Relaxed structures: Ti2Mo2C3

In Ti2Mo2C3, every Mo atom was replaced by V, Cr, Nb or W. Each began in the structure of Ti2Mo2C3, and the atoms and the lattice relaxed within its symmetry.

Ti2Mo2C3 (R-3m), relaxed in r2SCAN+D3(BJ):
{"group": "R-3m", "cell": {"a": 3.056, "c": 29.346}, "sites": [["C", "3a", 0, 0, 0], ["C", "6c", 0, 0, 0.2458], ["Mo", "6c", 0, 0, 0.3788], ["Ti", "6c", 0, 0, 0.1238]]}

Ti2Mo2C3 (R-3m), relaxed in HSE06:
{"group": "R-3m", "cell": {"a": 3.045, "c": 29.413}, "sites": [["C", "3a", 0, 0, 0], ["C", "6c", 0, 0, 0.2462], ["Mo", "6c", 0, 0, 0.3785], ["Ti", "6c", 0, 0, 0.123]]}

Ti2V2C3 (R-3m), relaxed in PBEsol:
{"group": "R-3m", "cell": {"a": 2.989, "c": 28.212}, "sites": [["C", "3a", 0, 0, 0], ["C", "6c", 0, 0, 0.25], ["Ti", "6c", 0, 0, 0.1223], ["V", "6c", 0, 0, 0.3733]]}

Ti2V2C3 (R-3m), relaxed in HSE06:
{"group": "R-3m", "cell": {"a": 2.997, "c": 28.167}, "sites": [["C", "3a", 0, 0, 0], ["C", "6c", 0, 0, 0.2501], ["Ti", "6c", 0, 0, 0.1215], ["V", "6c", 0, 0, 0.3726]]}

Ti2Cr2C3 (R-3m), relaxed in HSE06 (doubtful: a missing or small moment may come from starting with too little spin, or none):
{"group": "R-3m", "cell": {"a": 2.931, "c": 28.224}, "sites": [["C", "3a", 0, 0, 0], ["C", "6c", 0, 0, 0.2524], ["Cr", "6c", 0, 0, 0.3762], ["Ti", "6c", 0, 0, 0.1208]]}

Ti2Nb2C3 (R-3m), relaxed in PBEsol:
{"group": "R-3m", "cell": {"a": 3.105, "c": 29.624}, "sites": [["C", "3a", 0, 0, 0], ["C", "6c", 0, 0, 0.2447], ["Nb", "6c", 0, 0, 0.3775], ["Ti", "6c", 0, 0, 0.1256]]}

Ti2Nb2C3 (R-3m), relaxed in HSE06:
{"group": "R-3m", "cell": {"a": 3.109, "c": 29.696}, "sites": [["C", "3a", 0, 0, 0], ["C", "6c", 0, 0, 0.2449], ["Nb", "6c", 0, 0, 0.3776], ["Ti", "6c", 0, 0, 0.1253]]}

Ti2W2C3 (R-3m), relaxed in PBEsol:
{"group": "R-3m", "cell": {"a": 3.051, "c": 29.324}, "sites": [["C", "3a", 0, 0, 0], ["C", "6c", 0, 0, 0.246], ["Ti", "6c", 0, 0, 0.1239], ["W", "6c", 0, 0, 0.3791]]}

Ti2W2C3 (R-3m), relaxed in r2SCAN+D3(BJ):
{"group": "R-3m", "cell": {"a": 3.057, "c": 29.362}, "sites": [["C", "3a", 0, 0, 0], ["C", "6c", 0, 0, 0.246], ["Ti", "6c", 0, 0, 0.124], ["W", "6c", 0, 0, 0.3792]]}

Ti2W2C3 (R-3m), relaxed in HSE06:
{"group": "R-3m", "cell": {"a": 3.053, "c": 29.433}, "sites": [["C", "3a", 0, 0, 0], ["C", "6c", 0, 0, 0.2462], ["Ti", "6c", 0, 0, 0.1233], ["W", "6c", 0, 0, 0.379]]}

Ti2Cr2C3 (R-3m), held on the lattice of Ti2Mo2C3, spin-polarized, relaxed in r2SCAN (doubtful: the cells may be in different spin or electronic states, so their differences needn't come from the stated change):
{"group": "R-3m", "cell": {"a": 3.068, "c": 29.529}, "sites": [["C", "3a", 0, 0, 0], ["C", "6c", 0, 0, 0.2516], ["Cr", "6c", 0, 0, 0.3715], ["Ti", "6c", 0, 0, 0.1167]]}

Ti2Cr2C3 (R-3m), held on the lattice of Ti2Mo2C3, spin-polarized, relaxed in PBEsol:
{"group": "R-3m", "cell": {"a": 3.046, "c": 29.291}, "sites": [["C", "3a", 0, 0, 0], ["C", "6c", 0, 0, 0.2543], ["Cr", "6c", 0, 0, 0.3709], ["Ti", "6c", 0, 0, 0.1153]]}

Ti2Cr2C3 (R-3m), held on the lattice of Ti2Mo2C3, spin-polarized, relaxed in HSE06 (doubtful: the cells may be in different spin or electronic states, so their differences needn't come from the stated change):
{"group": "R-3m", "cell": {"a": 3.046, "c": 29.404}, "sites": [["C", "3a", 0, 0, 0], ["C", "6c", 0, 0, 0.2504], ["Cr", "6c", 0, 0, 0.3712], ["Ti", "6c", 0, 0, 0.1167]]}
